Crystal record: TaCu3 (Pmmn)

This crystal was built from TiCu3 (Pmmn) by replacing Ti by Ta.

Method
The geometry is from PBEsol (VASP, 500 eV cutoff) under symmetry constraints. Single-point runs followed with the hybrid HSE06 (VASP). Values from the machine-learned potential MACE-MPA-0 and BEEF-vdW (VASP) follow a separate relaxation.

Computing times, on virtual CPUs of a shared Intel Xeon server
Method | k-points | One run
PBEsol (VASP) | 9×7×9 | 3.8 min on 1 CPU
BEEF-vdW (VASP) | 9×7×9 | 2.6 min on 2 CPUs
r2SCAN (VASP) | 9×7×9 | 3.7 min on 6 CPUs
HSE06 (VASP) | 8×6×8 | 52 min on 16 CPUs
MACE-MPA-0 | n/a | under 1 s on 1 CPU
One run is the wall time to compute the 8-atom cell from scratch, at fixed geometry with those k-points, plus any analysis of its bands, orbitals and charges, which differs between methods. HSE06 (VASP) takes its exact exchange from every second k-point along each axis.

Optical values are for the mean permittivity over polarisations, from direct transitions, broadened by 0.1 eV or more, and lack excitons, local fields and phonons. They have a k-mesh of their own (14×10×14), which can leave them a few per cent off. Free electrons have Gaussian fillings of 0.2 eV here, and an assumed damping of 0.1 eV. In tests on known metals, the reflectance of orange or red light was typically 5 points off, but up to 30 in coloured ones such as copper and gold. In tests on known crystals, the index and extinction at 193 nm were typically 0.1 off, and at times 0.6. HSE06 tends to make a metal's bands too wide and its moments too large, so a GGA is often nearer to measurement. BEEF-vdW is a GGA with nonlocal correlation for dispersion forces, fitted with surface chemistry in mind. The density of states is a broadened average over interpolated bands, and can be 20% or more from the value at the Fermi level itself.

Structure
{"space_group": "Pmmn (No. 59, origin choice 1)", "abc_angstrom": [4.265, 5.584, 4.332], "angles": [90, 90, 90], "sites": [["Ta", "2a", 0, 0, 0.8229], ["Cu", "2b", 0.5, 0, 0.191], ["Cu", "4e", 0, 0.253, 0.3237]]}

Properties
Property | PBEsol | HSE06 | MACE-MPA-0 | BEEF-vdW
Formation energy (eV/atom) | 0.097 | n/a | 0.104 | 0.142
Volume per atom (Å³) | 12.89 | n/a | 13.44 | 13.64
Reflectance at 589 nm (%) | 55.5 | n/a | n/a | 57.8
Refractive index at 589 nm | 3.72 | n/a | n/a | 3.39
Extinction coefficient at 193 nm | 2.19 | n/a | n/a | 2.13
Bulk modulus (GPa) | 193 | n/a | 182 | n/a
Density of states within 0.4 eV of E_F (states/eV per atom) | 0.35 | 0.23 | n/a | 0.39
Shear modulus (GPa) | 67 | n/a | 59 | n/a
Debye temperature from elasticity (K) | 338 | n/a | 321 | n/a

It has no band gap in PBEsol, and the states at the Fermi level are mainly Ta d and Cu d. It has none in HSE06 either.

Stability
At 0 K, PBEsol finds no imaginary vibration at the zone centre. In PBEsol it is unstable against its elements.